Relaxed structures: WMoS2Se2

In WMoS2Se2, one S atom in 12 (site 1 of 4) was replaced by P, As or Br. All runs used one cell of 36 atoms, in which the atoms and the lattice relaxed.

WMoS2Se2 (P3m1), relaxed in r2SCAN+rVV10:
{"group": "P3m1", "cell": {"a": 3.236, "c": 25.602}, "sites": [["Mo", "1a", 0, 0, 0.8747], ["Mo", "1c", "2/3", "1/3", 0.6345], ["S", "1a", 0, 0, 0.0558], ["S", "1a", 0, 0, 0.694], ["S", "1c", "2/3", "1/3", 0.8147], ["S", "1c", "2/3", "1/3", 0.9347], ["Se", "1a", 0, 0, 0.1819], ["Se", "1a", 0, 0, 0.5684], ["Se", "1c", "2/3", "1/3", 0.3092], ["Se", "1c", "2/3", "1/3", 0.4412], ["W", "1a", 0, 0, 0.3752], ["W", "1c", "2/3", "1/3", 0.1155]]}

P substituting for S (site 1 of 4) in WMoS2Se2 (P3m1), 1 in 12, spin-polarized, relaxed in r2SCAN+D3(BJ):
{"group": "P31m", "cell": {"a": 5.612, "c": 25.225}, "sites": [["Mo", "1a", 0, 0, 0.873], ["Mo", "2b", "1/3", "2/3", 0.8727], ["Mo", "3c", 0, 0.3345, 0.6373], ["P", "1a", 0, 0, 0.6963], ["S", "1a", 0, 0, 0.054], ["S", "2b", "1/3", "2/3", 0.054], ["S", "2b", "1/3", "2/3", 0.6967], ["S", "3c", 0, 0.332, 0.8121], ["S", "3c", 0, 0.3338, 0.9335], ["Se", "1a", 0, 0, 0.1816], ["Se", "1a", 0, 0, 0.5706], ["Se", "2b", "1/3", "2/3", 0.1816], ["Se", "2b", "1/3", "2/3", 0.5697], ["Se", "3c", 0, 0.3333, 0.4428], ["Se", "3c", 0, 0.3333, 0.3092], ["W", "1a", 0, 0, 0.3759], ["W", "2b", "1/3", "2/3", 0.3759], ["W", "3c", 0, 0.3333, 0.1144]]}

P substituting for S (site 1 of 4) in WMoS2Se2 (P3m1), 1 in 12, spin-polarized, relaxed in PBE+D3(BJ):
{"group": "P31m", "cell": {"a": 5.575, "c": 24.678}, "sites": [["Mo", "1a", 0, 0, 0.8731], ["Mo", "2b", "1/3", "2/3", 0.8726], ["Mo", "3c", 0, 0.3339, 0.637], ["P", "1a", 0, 0, 0.6991], ["S", "1a", 0, 0, 0.0522], ["S", "2b", "1/3", "2/3", 0.0522], ["S", "2b", "1/3", "2/3", 0.6982], ["S", "3c", 0, 0.3312, 0.8102], ["S", "3c", 0, 0.3341, 0.9352], ["Se", "1a", 0, 0, 0.1841], ["Se", "1a", 0, 0, 0.5682], ["Se", "2b", "1/3", "2/3", 0.1841], ["Se", "2b", "1/3", "2/3", 0.5673], ["Se", "3c", 0, 0.3332, 0.4453], ["Se", "3c", 0, 0.3334, 0.3068], ["W", "1a", 0, 0, 0.376], ["W", "2b", "1/3", "2/3", 0.376], ["W", "3c", 0, 0.3333, 0.1145]]}

As substituting for S (site 1 of 4) in WMoS2Se2 (P3m1), 1 in 12, spin-polarized, relaxed in r2SCAN+D3(BJ):
{"group": "P31m", "cell": {"a": 5.615, "c": 25.291}, "sites": [["As", "1a", 0, 0, 0.7015], ["Mo", "1a", 0, 0, 0.8739], ["Mo", "2b", "1/3", "2/3", 0.8736], ["Mo", "3c", 0, 0.3373, 0.6358], ["S", "1a", 0, 0, 0.0544], ["S", "2b", "1/3", "2/3", 0.0544], ["S", "2b", "1/3", "2/3", 0.6952], ["S", "3c", 0, 0.3323, 0.8132], ["S", "3c", 0, 0.3338, 0.9342], ["Se", "1a", 0, 0, 0.1816], ["Se", "1a", 0, 0, 0.5705], ["Se", "2b", "1/3", "2/3", 0.1816], ["Se", "2b", "1/3", "2/3", 0.5682], ["Se", "3c", 0, 0.3332, 0.4421], ["Se", "3c", 0, 0.3334, 0.3089], ["W", "1a", 0, 0, 0.3754], ["W", "2b", "1/3", "2/3", 0.3754], ["W", "3c", 0, 0.3333, 0.1145]]}

As substituting for S (site 1 of 4) in WMoS2Se2 (P3m1), 1 in 12, spin-polarized, relaxed in PBE+D3(BJ):
{"group": "P31m", "cell": {"a": 5.579, "c": 24.749}, "sites": [["As", "1a", 0, 0, 0.7038], ["Mo", "1a", 0, 0, 0.8741], ["Mo", "2b", "1/3", "2/3", 0.8736], ["Mo", "3c", 0, 0.3372, 0.6354], ["S", "1a", 0, 0, 0.0527], ["S", "2b", "1/3", "2/3", 0.0527], ["S", "2b", "1/3", "2/3", 0.6967], ["S", "3c", 0, 0.3316, 0.8114], ["S", "3c", 0, 0.3341, 0.936], ["Se", "1a", 0, 0, 0.1841], ["Se", "1a", 0, 0, 0.568], ["Se", "2b", "1/3", "2/3", 0.1841], ["Se", "2b", "1/3", "2/3", 0.5657], ["Se", "3c", 0, 0.3331, 0.4444], ["Se", "3c", 0, 0.3334, 0.3065], ["W", "1a", 0, 0, 0.3753], ["W", "2b", "1/3", "2/3", 0.3754], ["W", "3c", 0, 0.3333, 0.1147]]}

Br substituting for S (site 1 of 4) in WMoS2Se2 (P3m1), 1 in 12, relaxed in r2SCAN+D3(BJ):
{"group": "P31m", "cell": {"a": 5.609, "c": 25.548}, "sites": [["Br", "1a", 0, 0, 0.7008], ["Mo", "1a", 0, 0, 0.8763], ["Mo", "2b", "1/3", "2/3", 0.8763], ["Mo", "3c", 0, 0.3527, 0.6324], ["S", "1a", 0, 0, 0.056], ["S", "2b", "1/3", "2/3", 0.056], ["S", "2b", "1/3", "2/3", 0.6931], ["S", "3c", 0, 0.3334, 0.9363], ["S", "3c", 0, 0.3341, 0.8164], ["Se", "1a", 0, 0, 0.1821], ["Se", "1a", 0, 0, 0.5696], ["Se", "2b", "1/3", "2/3", 0.1821], ["Se", "2b", "1/3", "2/3", 0.5642], ["Se", "3c", 0, 0.3329, 0.4404], ["Se", "3c", 0, 0.3336, 0.3083], ["W", "1a", 0, 0, 0.3743], ["W", "2b", "1/3", "2/3", 0.3744], ["W", "3c", 0, 0.3334, 0.1157]]}

Br substituting for S (site 1 of 4) in WMoS2Se2 (P3m1), 1 in 12, relaxed in PBE+D3(BJ):
{"group": "P31m", "cell": {"a": 5.57, "c": 25.023}, "sites": [["Br", "1a", 0, 0, 0.7018], ["Mo", "1a", 0, 0, 0.8765], ["Mo", "2b", "1/3", "2/3", 0.8766], ["Mo", "3c", 0, 0.3518, 0.632], ["S", "1a", 0, 0, 0.0545], ["S", "2b", "1/3", "2/3", 0.0545], ["S", "2b", "1/3", "2/3", 0.6947], ["S", "3c", 0, 0.3334, 0.9383], ["S", "3c", 0, 0.3343, 0.8148], ["Se", "1a", 0, 0, 0.1848], ["Se", "1a", 0, 0, 0.5665], ["Se", "2b", "1/3", "2/3", 0.1848], ["Se", "2b", "1/3", "2/3", 0.5615], ["Se", "3c", 0, 0.3328, 0.4426], ["Se", "3c", 0, 0.3337, 0.3059], ["W", "1a", 0, 0, 0.3741], ["W", "2b", "1/3", "2/3", 0.3743], ["W", "3c", 0, 0.3335, 0.1161]]}

Br substituting for S (site 1 of 4) in WMoS2Se2 (P3m1), 1 in 12, relaxed in r2SCAN+rVV10:
{"group": "P31m", "cell": {"a": 5.614, "c": 25.701}, "sites": [["Br", "1a", 0, 0, 0.7005], ["Mo", "1a", 0, 0, 0.8763], ["Mo", "2b", "1/3", "2/3", 0.8763], ["Mo", "3c", 0, 0.3528, 0.6324], ["S", "1a", 0, 0, 0.0564], ["S", "2b", "1/3", "2/3", 0.0564], ["S", "2b", "1/3", "2/3", 0.6928], ["S", "3c", 0, 0.3334, 0.936], ["S", "3c", 0, 0.334, 0.8166], ["Se", "1a", 0, 0, 0.1819], ["Se", "1a", 0, 0, 0.5699], ["Se", "2b", "1/3", "2/3", 0.1819], ["Se", "2b", "1/3", "2/3", 0.5645], ["Se", "3c", 0, 0.3329, 0.44], ["Se", "3c", 0, 0.3336, 0.3087], ["W", "1a", 0, 0, 0.3742], ["W", "2b", "1/3", "2/3", 0.3743], ["W", "3c", 0, 0.3334, 0.1158]]}
